Relaxed structures: InAl5SbAs5

Hydrostatic pressure was applied to InAl5SbAs5. The atoms and the lattice relaxed at each pressure.

InAl5SbAs5 (P3m1), relaxed in HSE06 (VASP):
{"group": "P3m1", "cell": {"a": 4.112, "c": 20.298}, "sites": [["Al", "1a", 0, 0, 0.1624], ["Al", "1a", 0, 0, 0.8417], ["Al", "1c", "2/3", "1/3", 0.002], ["Al", "1c", "2/3", "1/3", 0.3224], ["Al", "1c", "2/3", "1/3", 0.6817], ["As", "1a", 0, 0, 0.2841], ["As", "1a", 0, 0, 0.9634], ["As", "1c", "2/3", "1/3", 0.1237], ["As", "1c", "2/3", "1/3", 0.4433], ["As", "1c", "2/3", "1/3", 0.8032], ["In", "1a", 0, 0, 0.4928], ["Sb", "1a", 0, 0, 0.6311]]}

InAl5SbAs5 (P3m1), relaxed in LAK (VASP):
{"group": "P3m1", "cell": {"a": 4.157, "c": 20.598}, "sites": [["Al", "1a", 0, 0, 0.1623], ["Al", "1a", 0, 0, 0.8421], ["Al", "1c", "2/3", "1/3", 0.0024], ["Al", "1c", "2/3", "1/3", 0.3221], ["Al", "1c", "2/3", "1/3", 0.6825], ["As", "1a", 0, 0, 0.2835], ["As", "1a", 0, 0, 0.9634], ["As", "1c", "2/3", "1/3", 0.1235], ["As", "1c", "2/3", "1/3", 0.4424], ["As", "1c", "2/3", "1/3", 0.8035], ["In", "1a", 0, 0, 0.4926], ["Sb", "1a", 0, 0, 0.6318]]}

InAl5SbAs5 (P3m1), at 1 GPa, relaxed in HSE06 (VASP):
{"group": "P3m1", "cell": {"a": 4.092, "c": 20.209}, "sites": [["Al", "1a", 0, 0, 0.1623], ["Al", "1a", 0, 0, 0.8417], ["Al", "1c", "2/3", "1/3", 0.002], ["Al", "1c", "2/3", "1/3", 0.3223], ["Al", "1c", "2/3", "1/3", 0.6819], ["As", "1a", 0, 0, 0.284], ["As", "1a", 0, 0, 0.9634], ["As", "1c", "2/3", "1/3", 0.1237], ["As", "1c", "2/3", "1/3", 0.4432], ["As", "1c", "2/3", "1/3", 0.8033], ["In", "1a", 0, 0, 0.4929], ["Sb", "1a", 0, 0, 0.631]]}

InAl5SbAs5 (P3m1), at 1 GPa, relaxed in PBEsol (VASP):
{"group": "P3m1", "cell": {"a": 4.089, "c": 20.213}, "sites": [["Al", "1a", 0, 0, 0.1623], ["Al", "1a", 0, 0, 0.8417], ["Al", "1c", "2/3", "1/3", 0.0021], ["Al", "1c", "2/3", "1/3", 0.3223], ["Al", "1c", "2/3", "1/3", 0.6819], ["As", "1a", 0, 0, 0.2841], ["As", "1a", 0, 0, 0.9635], ["As", "1c", "2/3", "1/3", 0.1238], ["As", "1c", "2/3", "1/3", 0.4433], ["As", "1c", "2/3", "1/3", 0.8034], ["In", "1a", 0, 0, 0.4931], ["Sb", "1a", 0, 0, 0.6306]]}

InAl5SbAs5 (P3m1), at 1 GPa, relaxed in r2SCAN (VASP):
{"group": "P3m1", "cell": {"a": 4.09, "c": 20.246}, "sites": [["Al", "1a", 0, 0, 0.1624], ["Al", "1a", 0, 0, 0.8419], ["Al", "1c", "2/3", "1/3", 0.0022], ["Al", "1c", "2/3", "1/3", 0.3222], ["Al", "1c", "2/3", "1/3", 0.6821], ["As", "1a", 0, 0, 0.2839], ["As", "1a", 0, 0, 0.9635], ["As", "1c", "2/3", "1/3", 0.1236], ["As", "1c", "2/3", "1/3", 0.4428], ["As", "1c", "2/3", "1/3", 0.8034], ["In", "1a", 0, 0, 0.493], ["Sb", "1a", 0, 0, 0.631]]}

InAl5SbAs5 (P3m1), at 2 GPa, relaxed in HSE06 (VASP):
{"group": "P3m1", "cell": {"a": 4.073, "c": 20.125}, "sites": [["Al", "1a", 0, 0, 0.1623], ["Al", "1a", 0, 0, 0.8418], ["Al", "1c", "2/3", "1/3", 0.002], ["Al", "1c", "2/3", "1/3", 0.3222], ["Al", "1c", "2/3", "1/3", 0.682], ["As", "1a", 0, 0, 0.284], ["As", "1a", 0, 0, 0.9635], ["As", "1c", "2/3", "1/3", 0.1237], ["As", "1c", "2/3", "1/3", 0.4431], ["As", "1c", "2/3", "1/3", 0.8035], ["In", "1a", 0, 0, 0.493], ["Sb", "1a", 0, 0, 0.631]]}

InAl5SbAs5 (P3m1), at 2 GPa, relaxed in PBEsol (VASP):
{"group": "P3m1", "cell": {"a": 4.069, "c": 20.126}, "sites": [["Al", "1a", 0, 0, 0.1623], ["Al", "1a", 0, 0, 0.8418], ["Al", "1c", "2/3", "1/3", 0.0021], ["Al", "1c", "2/3", "1/3", 0.3221], ["Al", "1c", "2/3", "1/3", 0.682], ["As", "1a", 0, 0, 0.2841], ["As", "1a", 0, 0, 0.9636], ["As", "1c", "2/3", "1/3", 0.1238], ["As", "1c", "2/3", "1/3", 0.4431], ["As", "1c", "2/3", "1/3", 0.8035], ["In", "1a", 0, 0, 0.4932], ["Sb", "1a", 0, 0, 0.6305]]}

InAl5SbAs5 (P3m1), at 2 GPa, relaxed in r2SCAN (VASP):
{"group": "P3m1", "cell": {"a": 4.071, "c": 20.163}, "sites": [["Al", "1a", 0, 0, 0.1623], ["Al", "1a", 0, 0, 0.842], ["Al", "1c", "2/3", "1/3", 0.0022], ["Al", "1c", "2/3", "1/3", 0.3221], ["Al", "1c", "2/3", "1/3", 0.6823], ["As", "1a", 0, 0, 0.2838], ["As", "1a", 0, 0, 0.9635], ["As", "1c", "2/3", "1/3", 0.1236], ["As", "1c", "2/3", "1/3", 0.4427], ["As", "1c", "2/3", "1/3", 0.8035], ["In", "1a", 0, 0, 0.4931], ["Sb", "1a", 0, 0, 0.6309]]}

InAl5SbAs5 (P3m1), at 4 GPa, relaxed in HSE06 (VASP):
{"group": "P3m1", "cell": {"a": 4.038, "c": 19.97}, "sites": [["Al", "1a", 0, 0, 0.1622], ["Al", "1a", 0, 0, 0.8419], ["Al", "1c", "2/3", "1/3", 0.002], ["Al", "1c", "2/3", "1/3", 0.3219], ["Al", "1c", "2/3", "1/3", 0.6823], ["As", "1a", 0, 0, 0.2839], ["As", "1a", 0, 0, 0.9636], ["As", "1c", "2/3", "1/3", 0.1237], ["As", "1c", "2/3", "1/3", 0.4428], ["As", "1c", "2/3", "1/3", 0.8037], ["In", "1a", 0, 0, 0.4932], ["Sb", "1a", 0, 0, 0.6308]]}

InAl5SbAs5 (P3m1), at 4 GPa, relaxed in PBEsol (VASP):
{"group": "P3m1", "cell": {"a": 4.033, "c": 19.967}, "sites": [["Al", "1a", 0, 0, 0.1622], ["Al", "1a", 0, 0, 0.8419], ["Al", "1c", "2/3", "1/3", 0.0021], ["Al", "1c", "2/3", "1/3", 0.3219], ["Al", "1c", "2/3", "1/3", 0.6823], ["As", "1a", 0, 0, 0.284], ["As", "1a", 0, 0, 0.9636], ["As", "1c", "2/3", "1/3", 0.1237], ["As", "1c", "2/3", "1/3", 0.4428], ["As", "1c", "2/3", "1/3", 0.8037], ["In", "1a", 0, 0, 0.4934], ["Sb", "1a", 0, 0, 0.6304]]}

InAl5SbAs5 (P3m1), at 4 GPa, relaxed in r2SCAN (VASP):
{"group": "P3m1", "cell": {"a": 4.037, "c": 20.011}, "sites": [["Al", "1a", 0, 0, 0.1623], ["Al", "1a", 0, 0, 0.8421], ["Al", "1c", "2/3", "1/3", 0.0022], ["Al", "1c", "2/3", "1/3", 0.3219], ["Al", "1c", "2/3", "1/3", 0.6825], ["As", "1a", 0, 0, 0.2837], ["As", "1a", 0, 0, 0.9636], ["As", "1c", "2/3", "1/3", 0.1236], ["As", "1c", "2/3", "1/3", 0.4424], ["As", "1c", "2/3", "1/3", 0.8037], ["In", "1a", 0, 0, 0.4933], ["Sb", "1a", 0, 0, 0.6307]]}

InAl5SbAs5 (P3m1), at 4 GPa, relaxed in LAK (VASP):
{"group": "P3m1", "cell": {"a": 4.079, "c": 20.245}, "sites": [["Al", "1a", 0, 0, 0.1621], ["Al", "1a", 0, 0, 0.8422], ["Al", "1c", "2/3", "1/3", 0.0022], ["Al", "1c", "2/3", "1/3", 0.3218], ["Al", "1c", "2/3", "1/3", 0.683], ["As", "1a", 0, 0, 0.2833], ["As", "1a", 0, 0, 0.9634], ["As", "1c", "2/3", "1/3", 0.1234], ["As", "1c", "2/3", "1/3", 0.442], ["As", "1c", "2/3", "1/3", 0.8038], ["In", "1a", 0, 0, 0.4933], ["Sb", "1a", 0, 0, 0.6315]]}
